Tetragonal Ta3TiW4 from first principles

This crystal was built from Ta3VW4 (P4/mmm) by replacing V by Ti.

How was it computed?
r2SCAN: meta-GGA DFT (our DFT code), gave the structure
HSE06: hybrid DFT (our DFT code), relaxed for itself

Computing times, on virtual CPUs of a shared AMD EPYC server
Method | k-points | One run
r2SCAN (our DFT code) | 11×11×3 | 42 s on 1 CPU
LAK (VASP) | 11×11×3 | not given
HSE06 (our DFT code) | 9×9×3 | 44 s on 4 CPUs
One run is the wall time to compute the 8-atom cell from scratch, at fixed geometry with those k-points, plus any analysis of its bands, orbitals and charges, which differs between methods.

The resistivity is only the part that phonons cause in a perfect, ordered crystal, by the Boltzmann equation with harmonic phonons and no thermal expansion. In tests, half of 74 compounds measured 1.1 to 2 times r2SCAN's value, or 1.2 to 2.1 times PBEsol's, in part from their defects. A quarter measured more, carbides often several times as much, and a few about a third less than was computed. Spin-orbit coupling is left out, and can matter with Ta or W: in tests with Ta, W, Re, Ir and Pt, leaving it out put the resistivity 4 to 36% low. The mean over directions is the inverse of the mean conductivity, and is near a polycrystal's value. HSE06 tends to make a metal's bands too wide and its moments too large, so a GGA is often nearer to measurement.

Where are the atoms?
data_Ta3TiW4
_symmetry_space_group_name_H-M 'P4/mmm'
_symmetry_Int_Tables_number 123
_cell_length_a 3.217
_cell_length_b 3.217
_cell_length_c 12.818
_cell_angle_alpha 90
_cell_angle_beta 90
_cell_angle_gamma 90
loop_
_atom_site_label
_atom_site_fract_x
_atom_site_fract_y
_atom_site_fract_z
Ti1 0 0 0.5
Ta1 0 0 0
Ta2 0 0 0.2526
W1 0.5 0.5 0.1262
W2 0.5 0.5 0.3772

What does the calculation predict?
Formation energy (eV/atom): r2SCAN gives −0.034, HSE06 gives −0.011
Volume per atom (Å³): r2SCAN gives 16.58, HSE06 gives 16.54
Resistivity from phonons at 300 K (mean over directions), in μΩ cm: r2SCAN gives 13.90
Bulk modulus (GPa): HSE06 gives 246

It has no band gap in r2SCAN. It has none in HSE06 either.

What is known of its stability?
At 0 K, r2SCAN finds no imaginary vibration in a supercell of 256 atoms.